LiLaCrO4 (P4/nmm)

The starting structure is that of LiLaTiO4 (P4/nmm), with Ti replaced by Cr.

VASP relaxed the atoms and the lattice in PBE+U, with PBE PAW potentials (Li_sv, O, Cr_pv, La), a 520 eV cutoff, Gaussian smearing of 0.05 eV, U = 3.7 eV on Cr d and 4×4×2 k-points along the computed cell's own vectors. r2SCAN was run once at that geometry, with no U, from the same starting spins. Its potential for Cr has the 3p shell in the core. The spins are collinear and spin–orbit coupling is left out, so no moment has an orbital part. An atom's moment is the part within a sphere round it, so the atoms' moments needn't add up to the cell's. In a test, such moments on V to Ni lay typically 0.2 to 0.4 μB from measured ordered moments. In a test, a search of spin orders like the one below ended with antiparallel spins for three in four known antiferromagnets, and with parallel ones for seven in eight ferromagnets.

Computing times, on virtual CPUs of a shared Intel Xeon server
Method | k-points | Work | Runs | Total CPU time
PBE+U (VASP) | 4×4×2 | 1 cell of 28 atoms, relaxed | 39 | 21 h
r2SCAN (VASP) | 4×4×2 | 1 cell of 28 atoms, fixed geometry | 1 | 97 min
A total includes any relaxation, mostly from another method's geometry, and further runs for band edges, spin states, other properties or references, whose cells and meshes can differ.

The PBE+U formation energy is against the pure elements, each relaxed by the same method but with no U on Cr. It includes the fitted corrections of Wang et al. (2021) that the Materials Project uses: −0.687 eV for each O and −1.999 eV for each Cr. In a test on known compounds, such values lay typically 0.05 eV per atom from measured enthalpies, and over 0.18 in one case of ten. It doesn't show whether the crystal is stable against other compounds.

The crystal is tetragonal (P4/nmm). Its 28-atom cell in extended XYZ format, in Å:
28
Lattice="-3.8602 -3.8602 0 -3.8602 3.8602 0 0 0 -11.243" pbc="T T T"
Li -1.93 -1.93 -5.621
Li 0 0 -5.621
Li -1.93 1.93 -5.621
Li -3.86 0 -5.621
O -3.86 -1.93 -0.99
O -5.79 0 -10.253
O -3.86 -1.93 -5.013
O -5.79 0 -6.23
O 0 0 -2.972
O -1.93 -1.93 -2.972
O -1.93 -1.93 -8.271
O 0 0 -8.271
O -3.86 1.93 -0.99
O -1.93 0 -10.253
O -3.86 1.93 -5.013
O -1.93 0 -6.23
O -3.86 0 -2.972
O -1.93 1.93 -2.972
O -1.93 1.93 -8.271
O -3.86 0 -8.271
Cr -3.86 -1.93 -3.258
Cr -5.79 0 -7.985
Cr -3.86 1.93 -3.258
Cr -1.93 0 -7.985
La -3.86 -1.93 -9.814
La -5.79 0 -1.429
La -3.86 1.93 -9.814
La -1.93 0 -1.429

Spin moments in μB, in the same order of atoms:
PBE+U: 0.00 0.00 0.00 0.00 −0.01 −0.01 −0.06 −0.06 0.00 0.00 0.00 0.00 0.01 0.01 0.06 0.06 0.00 0.00 0.00 0.00 2.02 2.02 −2.02 −2.02 0.00 0.00 0.00 0.00
r2SCAN: 0.00 0.00 0.00 0.00 −0.01 −0.01 −0.09 −0.09 0.00 0.00 0.00 0.00 0.01 0.01 0.09 0.09 0.00 0.00 0.00 0.00 1.99 1.99 −1.99 −1.99 0.00 0.00 0.00 0.00

Net spin moment of the 28-atom cell: PBE+U gives 0.00 μB, r2SCAN gives 0.00 μB
Formation energy: PBE+U gives −2.753 eV/atom
Volume: PBE+U gives 11.97 Å³ per atom

In PBE+U the state given has antiparallel spins that cancel, and a gap at the computed k-points. Its spins started with sizes of 4 μB on Cr. The cell was doubled to hold this order. The crystal was first relaxed from a start with parallel spins, and two other patterns of signs were then tried at that geometry. The lower lay 171 meV per atom of Cr below the first state, so it was relaxed in its turn and is the one given. The first had parallel spins, with a net moment of 8.00 μB for this cell. An order that wasn't tried may lie lower. The relaxation kept the symmetry of the atoms and their starting spins. Any distortions of under 0.02 Å were then averaged out.